Computed properties of ScGaAl4N6 (P3m1)

ScGaAl4N6 was modelled from InGaAl4N6 (P3m1; itself made from AlN by substitution) by replacing In by Sc.

VASP relaxed the cell in PBE, with PBE PAW potentials (N, Al, Sc_sv, Ga_d), a 520 eV cutoff, Gaussian smearing of 0.02 eV. A copy was also relaxed with the machine-learned potential SevenNet-0.

Computing times, on virtual CPUs of a shared server
Method | k-points | One run
PBE (VASP) | 9×9×2 | 1.9 min on 1 CPU
SevenNet-0 | n/a | under 1 s on 1 CPU
One run is the wall time to compute the 12-atom cell from scratch, at fixed geometry with those k-points, plus any analysis of its bands, orbitals and charges, which differs between methods.

The crystal is trigonal (P3m1). Its primitive cell in extended XYZ format, in Å:
12
Lattice="3.1995 0 0 -1.5998 2.7709 0 0 0 15.5112" pbc="T T T"
N 1.6 0.924 4.322
N 0 1.847 1.864
N 1.6 0.924 9.781
N 0 1.847 7.284
N 1.6 0.924 14.894
N 0 1.847 12.422
Al 1.6 0.924 2.428
Al 1.6 0.924 7.866
Al 1.6 0.924 12.98
Al 0 1.847 15.462
Ga 0 1.847 10.429
Sc 0 1.847 5.122

Sc has 4 N at 2.01 to 2.16 Å; Al has 4 N at 1.89 to 1.94 Å; Ga has 4 N at 1.96 to 1.99 Å.

At 0 K, SevenNet-0 finds no imaginary vibration in a supercell of 48 atoms.

Band gap (eV): PBE gives 2.88
Formation energy (eV/atom): PBE gives −1.242, SevenNet-0 gives −1.296
Volume per atom (Å³): PBE gives 11.46, SevenNet-0 gives 11.43
Bulk modulus (GPa): SevenNet-0 gives 185
Harmonic-mean electron mass (m_e): PBE gives 1.022
Harmonic-mean hole mass (m_e): PBE gives 0.75

In PBE the gap is indirect; the valence edge is mainly N p; the conduction edge is mainly Sc d.